Relaxed structures: NaO4I

In NaO4I, every O atom was replaced by S or Se. Each began in the structure of NaO4I, and the atoms and the lattice relaxed within its symmetry.

NaO4I (I41/a), relaxed in LAK (VASP):
{"group": "I4_1/a", "origin": 2, "cell": {"a": 5.279, "c": 11.866}, "sites": [["I", "4a", 0, 0.25, 0.125], ["Na", "4b", 0, 0.25, 0.625], ["O", "16f", 0.1537, 0.4896, 0.2062]]}

NaS4I (I41/amd), unstable to distortion according to a learned potential, relaxed in PBEsol (VASP):
{"group": "I4_1/amd", "origin": 2, "cell": {"a": 5.968, "c": 18.622}, "sites": [["I", "4a", 0, 0.25, 0.875], ["Na", "4b", 0, 0.25, 0.375], ["S", "16f", 0.1625, 0, 0.5]]}

NaS4I (I41/amd), unstable to distortion according to a learned potential, relaxed in LAK (VASP):
{"group": "I4_1/amd", "origin": 2, "cell": {"a": 6.386, "c": 17.881}, "sites": [["I", "4a", 0, 0.25, 0.875], ["Na", "4b", 0, 0.25, 0.375], ["S", "16f", 0.151, 0, 0.5]]}

NaS4I (I41/amd), unstable to distortion according to a learned potential, relaxed in PBE+D4 (CP2K):
{"group": "I4_1/amd", "origin": 2, "cell": {"a": 6.049, "c": 18.469}, "sites": [["I", "4b", 0, 0.25, 0.375], ["Na", "4a", 0, 0.25, 0.875], ["S", "16f", 0.1613, 0, 0]]}
